Ga4Te3S (Cm)

This crystal was built from Ga4Se3S (Cm; itself made from GaSe by substitution) by replacing Se by Te.

How was it computed?
Structure relaxed by r2SCAN+D3(BJ) in our DFT code. Also run on that structure: the hybrid PBE0@PBE (GPAW). Relaxed separately: rVV10 (our DFT code).

Computing times, on virtual CPUs of a shared Intel Xeon (Granite Rapids) server
Method | k-points | One run
r2SCAN+D3(BJ) (our DFT code) | 6×4×6 | 3.4 min on 2 CPUs
r2SCAN+D3(BJ) (GPAW) | 6×4×6 | not given
rVV10 (our DFT code) | 6×4×6 | 2.4 min on 2 CPUs
r2SCAN+D3(BJ)-ATM (our DFT code) | 6×4×6 | 2.9 min on 1 CPU
PBE0@PBE (GPAW) | 4×2×4 | not given
One run is the wall time to compute the 8-atom cell from scratch, at fixed geometry with those k-points, plus any analysis of its bands, orbitals and charges, which differs between methods.

Spin-orbit coupling is left out of the properties listed below, though the crystal holds Te. The formation energy's elemental references include the S8 molecule.

Where are the atoms?
The crystal is monoclinic (Cm). Its primitive cell in extended XYZ format, in Å:
8
Lattice="0 3.9667 0 -0.8078 0 6.7848 8.3986 -1.9833 -0.0476" pbc="T T T"
S 1.937 0 2.528
Ga 1.237 0 0.274
Ga 6.85 0 3.15
Ga 0.872 1.983 3.441
Ga 6.437 1.983 6.633
Te 5.63 1.983 1.925
Te 1.823 1.983 5.963
Te 5.341 0 5.301

What does the calculation predict?
Property | Method and value
Band gap (eV) | r2SCAN+D3(BJ) gives 0.91, PBE0@PBE gives 1.61, rVV10 gives 0.41
Formation energy (eV/atom) | r2SCAN+D3(BJ) gives −0.484, rVV10 gives −0.403
Volume per atom (Å³) | r2SCAN+D3(BJ) gives 28.24, rVV10 gives 29.32
Bulk modulus (GPa) | r2SCAN+D3(BJ) gives 26, rVV10 gives 27
Harmonic-mean electron mass (m_e) | rVV10 gives 0.310
Harmonic-mean hole mass (m_e) | rVV10 gives 0.33

In r2SCAN+D3(BJ) the gap is direct; the valence edge is mainly Te p and S p.

What is known of its stability?
At 0 K, rVV10 finds no imaginary vibration at the zone centre.